Monoclinic Ta2NbMo5 from first principles

Ta2NbMo5 was built from Ti2NbMo5 (C2/m; itself made from Mo by substitution) by replacing Ti by Ta.

The geometry is from r2SCAN (500 eV cutoff) under symmetry constraints. Values from the hybrid HSE06 and PBEsol follow a separate relaxation.

Computing times, on virtual CPUs of a shared AMD EPYC server
Method | k-points | One run
r2SCAN | 8×8×8 | 91 s on 1 CPU
PBEsol | 8×8×8 | 54 s on 1 CPU
r2SCAN+SOC | 8×8×8 | 97 s on 12 CPUs
HSE06 | 7×7×7 | 54 s on 8 CPUs
One run is the wall time to compute the 8-atom cell from scratch, at fixed geometry with those k-points, plus any analysis of its bands, orbitals and charges, which differs between methods.

The resistivity is only the part that phonons cause in a perfect, ordered crystal, by the Boltzmann equation with harmonic phonons and no thermal expansion. In tests, half of 74 compounds measured 1.1 to 2 times r2SCAN's value, or 1.2 to 2.1 times PBEsol's, in part from their defects. A quarter measured more, carbides often several times as much, and a few about a third less than was computed. Spin-orbit coupling is left out, and can matter with Ta: in tests with Ta, W, Re, Ir and Pt, leaving it out put the resistivity 4 to 36% low. The mean over directions is the inverse of the mean conductivity, and is near a polycrystal's value. HSE06 tends to make a metal's bands too wide and its moments too large, so a GGA is often nearer to measurement. The density of states is a broadened average over interpolated bands, and can be 20% or more from the value at the Fermi level itself.

The crystal is monoclinic (C2/m). Its primitive cell in fractional coordinates:
a, b, c = 5.523, 5.523, 5.576 Å; α, β, γ = 109.57°, 109.57°, 109.07°
Ta 0.5 0.5 0
Ta 0.5 0.5 0.5
Nb 0 0 0.5
Mo 0 0 0
Mo 0 0.5 0
Mo 0.5 0 0
Mo 0 0.5 0.5
Mo 0.5 0 0.5

Property | r2SCAN | HSE06 | PBEsol
Formation energy (eV/atom) | −0.107 | −0.109 | −0.103
Volume per atom (Å³) | 16.41 | 16.19 | 16.09
Resistivity from phonons at 300 K (mean over directions), in μΩ cm | 5.50 | n/a | 5.05
Bulk modulus (GPa) | n/a | 254 | 249
Density of states at E_F (states/eV per atom) | 0.48 | 0.41 | 0.50
Shear modulus (GPa) | n/a | 82 | 103

It has no band gap in r2SCAN. It has none in HSE06 either.

At 0 K, r2SCAN finds no imaginary vibration in a supercell of 64 atoms.